Relaxed structures: ScTe2

In ScTe2, a fraction x of the Te atoms was replaced by Se. Every composition used one cell of 12 atoms with 8 of these sites, and the atoms and the lattice relaxed.

ScTe2 (C2/m), relaxed in PBEsol (our DFT code):
{"group": "C2/m", "cell": {"a": 7.07, "b": 13.518, "c": 3.898, "beta": 123.34}, "sites": [["Sc", "4g", 0, 0.3669, 0], ["Te", "4h", 0, 0.2107, 0.5], ["Te", "4i", 0.2492, 0.5, 0.7474]]}

ScTe2 (C2/m), relaxed in BEEF-vdW (VASP):
{"group": "C2/m", "cell": {"a": 7.244, "b": 13.891, "c": 4.003, "beta": 123.46}, "sites": [["Sc", "4g", 0, 0.3662, 0], ["Te", "4h", 0, 0.2145, 0.5], ["Te", "4i", 0.2473, 0.5, 0.7452]]}

ScTe2 (C2/m), relaxed in HSE03 (our DFT code):
{"group": "C2/m", "cell": {"a": 7.117, "b": 13.759, "c": 3.99, "beta": 123.78}, "sites": [["Sc", "4g", 0, 0.3646, 0], ["Te", "4h", 0, 0.2138, 0.5], ["Te", "4i", 0.249, 0.5, 0.7449]]}

Sc4Te7Se (Cm), relaxed in BEEF-vdW (VASP):
{"group": "Cm", "cell": {"a": 7.121, "b": 13.852, "c": 7.156, "beta": 112.82}, "sites": [["Sc", "4b", 0.0009, 0.1313, 0.5062], ["Sc", "4b", 0.4939, 0.1309, 0.9983], ["Se", "2a", 0.1338, 0, 0.8673], ["Te", "2a", 0.126, 0.5, 0.3726], ["Te", "2a", 0.3731, 0, 0.6265], ["Te", "2a", 0.3809, 0.5, 0.1213], ["Te", "4b", 0.2485, 0.2153, 0.2501], ["Te", "4b", 0.2498, 0.2869, 0.7515]]}

Sc4Te7Se (Cm), relaxed in r2SCAN (our DFT code):
{"group": "Cm", "cell": {"a": 7.02, "b": 13.779, "c": 7.117, "beta": 111.96}, "sites": [["Sc", "4b", 0.0009, 0.1327, 0.5061], ["Sc", "4b", 0.4939, 0.1319, 0.9979], ["Se", "2a", 0.1335, 0, 0.8682], ["Te", "2a", 0.1256, 0.5, 0.3718], ["Te", "2a", 0.3729, 0, 0.6273], ["Te", "2a", 0.382, 0.5, 0.1211], ["Te", "4b", 0.2484, 0.2153, 0.2501], ["Te", "4b", 0.2498, 0.287, 0.7517]]}

Sc4Te7Se (Cm), relaxed in HSE06 (our DFT code):
{"group": "Cm", "cell": {"a": 6.844, "b": 13.72, "c": 7.215, "beta": 111.45}, "sites": [["Sc", "4b", 0.4937, 0.1318, 0.9945], ["Sc", "4b", 0.4999, 0.3661, 0.5081], ["Se", "2a", 0.1367, 0, 0.875], ["Te", "2a", 0.125, 0.5, 0.3722], ["Te", "2a", 0.3715, 0, 0.6249], ["Te", "2a", 0.3835, 0.5, 0.1197], ["Te", "4b", 0.2479, 0.2173, 0.2495], ["Te", "4b", 0.2501, 0.2874, 0.752]]}

ScTeSe (P1), relaxed in PBEsol (our DFT code):
12
Lattice="3.7555 5.6416 0.0121 3.7629 -5.6466 -0.0119 -1.8779 -2.8343 -6.5738" pbc="T T T"
Se 1.887 -4.331 -6.576
Se 1.883 1.313 -6.564
Sc 3.762 -5.63 -4.749
Sc 3.758 0.015 -4.737
Te 0.003 -2.819 -3.841
Te 3.762 -2.821 -3.841
Se 1.879 0.005 -2.832
Se 5.638 0.003 -2.832
Sc 1.882 -2.719 -1.713
Sc 5.641 -2.722 -1.713
Te 3.758 -4.31 -0.034
Te 3.754 1.334 -0.022

ScTeSe (P1), relaxed in BEEF-vdW (VASP):
12
Lattice="3.8564 5.8173 0.07 3.8478 -5.8115 -0.0712 -1.9272 -2.9903 -6.7711" pbc="T T T"
Sc -0.003 -0.079 -4.836
Sc 3.849 -0.076 -4.836
Te 0.001 -2.987 -3.926
Te 3.853 -2.985 -3.927
Se 1.925 -0.086 -2.958
Se 5.778 -0.084 -2.959
Sc 1.926 -2.714 -1.786
Sc 5.778 -2.712 -1.786
Te 3.843 -4.389 -0.088
Se 3.858 -1.527 -0.022
Te 3.848 1.425 -0.017
Se 3.862 4.287 0.048

Sc2TeSe3 (Cm), relaxed in PBEsol (our DFT code):
{"group": "Cm", "cell": {"a": 6.634, "b": 12.849, "c": 3.766, "beta": 124.49}, "sites": [["Sc", "4b", 0.4898, 0.1456, 0.9891], ["Se", "2a", 0.2649, 0, 0.2704], ["Se", "4b", 0.4951, 0.2881, 0.4948], ["Te", "2a", 0.2653, 0.5, 0.7618]]}

Sc2TeSe3 (Cm), relaxed in BEEF-vdW (VASP):
{"group": "Cm", "cell": {"a": 6.74, "b": 13.239, "c": 3.873, "beta": 124.11}, "sites": [["Sc", "4b", 0.4901, 0.1482, 0.9965], ["Se", "2a", 0.2661, 0, 0.2362], ["Se", "4b", 0.4969, 0.2855, 0.4995], ["Te", "2a", 0.2599, 0.5, 0.7718]]}

Sc2TeSe3 (Cm), relaxed in r2SCAN (our DFT code):
{"group": "Cm", "cell": {"a": 6.711, "b": 13.136, "c": 3.852, "beta": 124.98}, "sites": [["Sc", "4b", 0.4904, 0.1482, 0.9904], ["Se", "2a", 0.2645, 0, 0.2647], ["Se", "4b", 0.4964, 0.2854, 0.4965], ["Te", "2a", 0.2618, 0.5, 0.7615]]}

Sc2TeSe3 (Cm), relaxed in HSE06 (our DFT code):
{"group": "Cm", "cell": {"a": 6.669, "b": 13.084, "c": 3.846, "beta": 125.05}, "sites": [["Sc", "4b", 0.4911, 0.1483, 0.9926], ["Se", "2a", 0.2614, 0, 0.2542], ["Se", "4b", 0.4962, 0.2859, 0.4968], ["Te", "2a", 0.2639, 0.5, 0.767]]}

ScSe2 (C2/m), relaxed in PBEsol (our DFT code):
{"group": "C2/m", "cell": {"a": 6.417, "b": 12.674, "c": 3.686, "beta": 124.79}, "sites": [["Sc", "4g", 0, 0.3622, 0], ["Se", "4h", 0, 0.2122, 0.5], ["Se", "4i", 0.2493, 0.5, 0.7451]]}

ScSe2 (C2/m), relaxed in BEEF-vdW (VASP):
{"group": "C2/m", "cell": {"a": 6.494, "b": 12.997, "c": 3.803, "beta": 123.93}, "sites": [["Sc", "4g", 0, 0.3595, 0], ["Se", "4h", 0, 0.2149, 0.5], ["Se", "4i", 0.2434, 0.5, 0.7611]]}

ScSe2 (C2/m), relaxed in r2SCAN (our DFT code):
{"group": "C2/m", "cell": {"a": 6.516, "b": 12.885, "c": 3.778, "beta": 125.38}, "sites": [["Sc", "4g", 0, 0.3595, 0], ["Se", "4h", 0, 0.2146, 0.5], ["Se", "4i", 0.245, 0.5, 0.7489]]}

ScSe2 (C2/m), relaxed in HSE03 (our DFT code):
{"group": "C2/m", "cell": {"a": 6.469, "b": 12.864, "c": 3.775, "beta": 125.3}, "sites": [["Sc", "4g", 0, 0.3592, 0], ["Se", "4h", 0, 0.2146, 0.5], ["Se", "4i", 0.2473, 0.5, 0.7461]]}
